Relaxed structures: CaMg2

In CaMg2, a fraction x of the Ca atoms was replaced by Sr. Every composition used one cell of 12 atoms with 4 of these sites, and the atoms and the lattice relaxed.

SrCa3Mg8 (P3m1), relaxed in PBEsol (VASP):
{"group": "P3m1", "cell": {"a": 6.282, "c": 9.941}, "sites": [["Ca", "1b", "1/3", "2/3", 0.0578], ["Ca", "1c", "2/3", "1/3", 0.5649], ["Ca", "1c", "2/3", "1/3", 0.9388], ["Mg", "1a", 0, 0, 0.0005], ["Mg", "1a", 0, 0, 0.5005], ["Mg", "3d", 0.1686, 0.3372, 0.7528], ["Mg", "3d", 0.3387, 0.1693, 0.2473], ["Sr", "1b", "1/3", "2/3", 0.4372]]}

SrCaMg4 (P63mc), relaxed in PBEsol (VASP):
{"group": "P6_3mc", "cell": {"a": 6.335, "c": 10.015}, "sites": [["Ca", "2b", "1/3", "2/3", 0.0603], ["Mg", "2a", 0, 0, 0.0011], ["Mg", "6c", 0.1684, 0.3369, 0.7503], ["Sr", "2b", "1/3", "2/3", 0.4378]]}

Sr3CaMg8 (P3m1), relaxed in PBEsol (VASP):
{"group": "P3m1", "cell": {"a": 6.39, "c": 10.089}, "sites": [["Ca", "1b", "1/3", "2/3", 0.4407], ["Mg", "1a", 0, 0, 0.4998], ["Mg", "1a", 0, 0, 0.9991], ["Mg", "3d", 0.1682, 0.3365, 0.7473], ["Mg", "3d", 0.3345, 0.1673, 0.2522], ["Sr", "1b", "1/3", "2/3", 0.0648], ["Sr", "1c", "2/3", "1/3", 0.5584], ["Sr", "1c", "2/3", "1/3", 0.9388]]}

SrMg2 (P63/mmc), relaxed in PBEsol (VASP):
{"group": "P6_3/mmc", "cell": {"a": 6.442, "c": 10.163}, "sites": [["Mg", "2a", 0, 0, 0], ["Mg", "6h", 0.167, 0.334, 0.75], ["Sr", "4f", "1/3", "2/3", 0.0604]]}
